Relaxed structures: HfZr2TiO8

One point defect at a time was put into HfZr2TiO8: Zr vacancy (8-fold site); Zr vacancy (4-fold site). The perfect cell has 24 atoms. Its lattice was held, and the atoms relaxed.

A neutral Zr vacancy (8-fold site) in HfZr2TiO8 (I-4), 24-atom cell, spin-polarized, relaxed in PBEsol (VASP):
23
Lattice="-2.5052 2.5052 5.1799 2.5052 -2.5052 5.1799 5.0104 5.0104 0" pbc="T T T"
Zr 2.504 2.471 0.042
O 0.853 1.642 1.315
O 3.781 3.527 1.783
Zr 2.505 5.01 2.625
Ti 5.01 2.505 2.683
Ti 0 2.505 2.826
O -1.246 1.356 3.546
O 1.246 3.655 3.546
O 3.934 1.425 3.745
O 6.087 3.585 3.745
O 1.131 1.269 4.028
O 3.555 3.942 4.304
Hf 2.413 2.395 5.072
Zr 0.001 0.034 5.222
O -1.2 1.411 6.128
O 4.015 1.6 6.115
O 6.006 3.41 6.115
O 1.2 3.6 6.128
O 1.653 0.864 6.495
O 3.735 3.989 6.963
O 1.374 1.236 9.208
O 3.961 3.573 9.484
Hf 0.092 0.11 10.252

A neutral Zr vacancy (4-fold site) in HfZr2TiO8 (I-4), 24-atom cell, relaxed in PBEsol (VASP):
23
Lattice="-2.5052 2.5052 5.1799 2.5052 -2.5052 5.1799 5.0104 5.0104 0" pbc="T T T"
O 0.937 1.462 1.568
O 3.507 3.359 1.779
Ti 5.039 2.856 2.666
Zr 2.448 5.015 2.681
O 4.01 1.219 3.454
O -1.242 1.473 3.533
O 1.161 3.49 3.588
O 6.29 3.643 3.733
O 2.631 1.303 3.885
O 3.679 3.824 4.053
Zr 4.856 0.069 5.248
Hf 2.509 2.85 5.37
O 3.927 1.635 6.126
O 0.743 3.466 6.066
O 6.064 3.279 6.306
O 3.493 6.401 6.466
O 1.452 1.205 6.623
O 3.303 3.836 7.045
Zr -0.034 2.278 7.59
Ti 2.362 0.108 7.781
O 1.167 1.363 9.224
O 3.969 3.469 9.594
Hf 0.014 0.075 10.296
